Crystal record: Ta2Ir2Au (P4/mbm)

The starting structure is a calculated one from the Alexandria database (agm003021650).

Our DFT code relaxed the cell in r2SCAN, with our DFT code's soft PAW datasets, plane waves to 500 eV, Gaussian smearing of 0.1 eV. A copy was also relaxed with PBEsol (our DFT code), the hybrid HSE12s+SOC (our DFT code) and the machine-learned potential SevenNet-l3i5.

Computing times, on virtual CPUs of a shared AMD EPYC server
Method | k-points | One run
r2SCAN (our DFT code) | 4×4×10 | 63 s on 1 CPU
r2SCAN (GPAW) | 4×4×10 | not given
PBEsol (our DFT code) | 4×4×10 | 40 s on 1 CPU
r2SCAN+SOC (our DFT code) | 4×4×10 | 72 s on 2 CPUs
HSE06 (our DFT code) | 4×4×10 | 53 s on 6 CPUs
HSE12s+SOC (our DFT code) | 4×4×10 | 3.3 min on 16 CPUs
SevenNet-l3i5 | n/a | under 1 s on 1 CPU
One run is the wall time to compute the 10-atom cell from scratch, at fixed geometry with those k-points, plus any analysis of its bands, orbitals and charges, which differs between methods.

HSE12s+SOC tends to make a metal's bands too wide and its moments too large, so a GGA is often nearer to measurement. HSE12s is a refit of the screened hybrid HSE06, with more exact exchange of half the range. The density of states is a broadened average over interpolated bands, and can be 20% or more from the value at the Fermi level itself. The k-mesh alone can make changes of about 3% in the density of states, so its trend here is hardly resolved.

data_Ta2Ir2Au
_symmetry_space_group_name_H-M 'P4/mbm'
_symmetry_Int_Tables_number 127
_cell_length_a 7.604
_cell_length_b 7.604
_cell_length_c 2.922
_cell_angle_alpha 90
_cell_angle_beta 90
_cell_angle_gamma 90
loop_
_atom_site_label
_atom_site_fract_x
_atom_site_fract_y
_atom_site_fract_z
Ta1 0.3372 0.1628 0
Ir1 0.1328 0.3672 0.5
Au1 0 0 0.5

Method | Formation energy (eV/atom) | Bulk modulus (GPa) | Density of states within 0.4 eV of E_F (states/eV per atom) | Shear modulus (GPa)
r2SCAN | −0.461 | n/a | 0.56 | n/a
PBEsol | −0.396 | 250 | 0.60 | 71
HSE12s+SOC | n/a | n/a | 0.43 | n/a
SevenNet-l3i5 | −0.439 | 229 | n/a | 40

At 0 K, PBEsol finds no imaginary vibration at the zone centre, though SevenNet-l3i5 finds it unstable, with imaginary vibration in a supercell of 40 atoms (down to 44i cm⁻¹).